Relaxed structures: WVS2Se2

One point defect at a time was put into WVS2Se2: Se-on-S antisite (next to 3 V); W vacancy; Se-on-W antisite. The perfect cell has 24 atoms. Its lattice was held, and the atoms relaxed.

A neutral Se-on-S antisite (next to 3 V) in WVS2Se2 (P3m1), 24-atom cell, spin-polarized, relaxed in PBE+D3(BJ):
{"group": "P3m1", "cell": {"a": 6.429, "c": 12.185}, "sites": [["S", "1b", "1/3", "2/3", 0.8809], ["S", "3d", 0.0001, 0.5001, 0.372], ["S", "3d", 0.333, 0.1665, 0.8809], ["Se", "1a", 0, 0, 0.123], ["Se", "1a", 0, 0, 0.3847], ["Se", "1b", "1/3", "2/3", 0.6134], ["Se", "3d", 0.0005, 0.5002, 0.1195], ["Se", "3d", 0.3343, 0.1671, 0.6138], ["V", "1b", "1/3", "2/3", 0.2555], ["V", "3d", 0.3376, 0.1688, 0.2547], ["W", "1a", 0, 0, 0.7546], ["W", "3d", 0.0002, 0.5001, 0.755]]}

A neutral W vacancy in WVS2Se2 (P3m1), 24-atom cell, spin-polarized, relaxed in PBE+D3(BJ):
{"group": "P3m1", "cell": {"a": 6.429, "c": 12.185}, "sites": [["S", "1a", 0, 0, 0.3739], ["S", "1b", "1/3", "2/3", 0.8798], ["S", "3d", 0.0013, 0.5007, 0.3733], ["S", "3d", 0.3231, 0.1615, 0.8756], ["Se", "1a", 0, 0, 0.123], ["Se", "1b", "1/3", "2/3", 0.6215], ["Se", "3d", 0.3394, 0.1697, 0.6097], ["Se", "3d", 0.5006, 0.0012, 0.1215], ["V", "1b", "1/3", "2/3", 0.2565], ["V", "3d", 0.3339, 0.1669, 0.258], ["W", "3d", 0.5067, 0.0135, 0.7591]]}

A neutral Se-on-W antisite in WVS2Se2 (P3m1), 24-atom cell, spin-polarized, relaxed in PBE+D3(BJ):
24
Lattice="6.4289 0 0 -3.2144 5.5676 0 0 0 12.1851" pbc="T T T"
Se 1.598 0.912 1.494
Se 4.813 0.911 1.5
Se -0.01 3.698 1.491
Se 3.207 3.698 1.491
V -0.006 1.843 3.143
V 3.203 1.843 3.143
V -1.616 4.622 3.142
V 1.598 4.62 3.143
S 1.598 0.907 4.555
S 4.813 0.91 4.558
S -0.007 3.695 4.558
S 3.204 3.695 4.558
Se -0.106 1.824 7.392
Se 3.303 1.824 7.392
Se -1.616 4.569 7.415
Se 1.598 4.578 7.47
W 4.813 0.864 9.184
Se 1.598 1.562 9.238
W -0.08 3.668 9.17
W 3.276 3.668 9.17
S -1.616 4.626 10.659
S 1.598 4.586 10.698
S -0.15 1.845 10.802
S 3.347 1.845 10.802
